Trigonal MgRhF6 from first principles

This crystal was derived from MgRhF6 (R-3) by rearranging the Mg and Rh atoms into a pattern of space group P3.

The geometry is from r2SCAN (VASP, 520 eV cutoff) under symmetry constraints. Values from PBEsol (Quantum ESPRESSO) and the machine-learned potential SevenNet-0 follow a separate relaxation.

Computing times, on virtual CPUs of a shared AMD EPYC server
Method | k-points | One run
r2SCAN (VASP) | 7×7×2 | not given
r2SCAN (GPAW) | 7×7×2 | 80 min on 8 CPUs
PBEsol (Quantum ESPRESSO) | 7×7×2 | not given
SevenNet-0 | n/a | under 1 s on 1 CPU
One run is the wall time to compute the 24-atom cell from scratch, at fixed geometry with those k-points, plus any analysis of its bands, orbitals and charges, which differs between methods.

r2SCAN tends to overstate a metal's moments. r2SCAN often misses the gap of magnetic compounds like this one. The spins were started parallel, and another order may lie lower.

Formation energy (eV/atom): r2SCAN gives −2.458, PBEsol gives −2.196, SevenNet-0 gives −2.164
Spin moment per atom (μB): r2SCAN gives 0.12, PBEsol gives 0.12
Volume per atom (Å³): r2SCAN gives 12.09, PBEsol gives 12.60, SevenNet-0 gives 13.68
Bulk modulus (GPa): SevenNet-0 gives 21

It has no band gap in r2SCAN, and the states at the Fermi level are mainly Rh d and F p. PBEsol+DMFT in the program w2dynamics has no result, as its self-consistent loop didn't settle.

At 0 K, SevenNet-0 finds no imaginary vibration at the zone centre. In r2SCAN another ordering, of space group R-3, lies 70 meV/atom lower.

Trigonal, P3 (No. 143), with a = 4.987 Å, c = 13.470 Å
F 3d (0.0324, 0.3380, 0.5870), 3d (0.3392, 0.0328, 0.9135), 3d (0.0059, 0.3711, 0.2448), 3d (0.3332, 0.3174, 0.4158), 3d (0.0034, 0.6541, 0.7490), 3d (0.3027, 0.3419, 0.0825)
Mg 1a (0, 0, 0.9980), 1c (2/3, 1/3, 0.3464), 1a (0, 0, 0.4854)
Rh 1b (1/3, 2/3, 0.6640), 1c (2/3, 1/3, 0.8313), 1b (1/3, 2/3, 0.1667)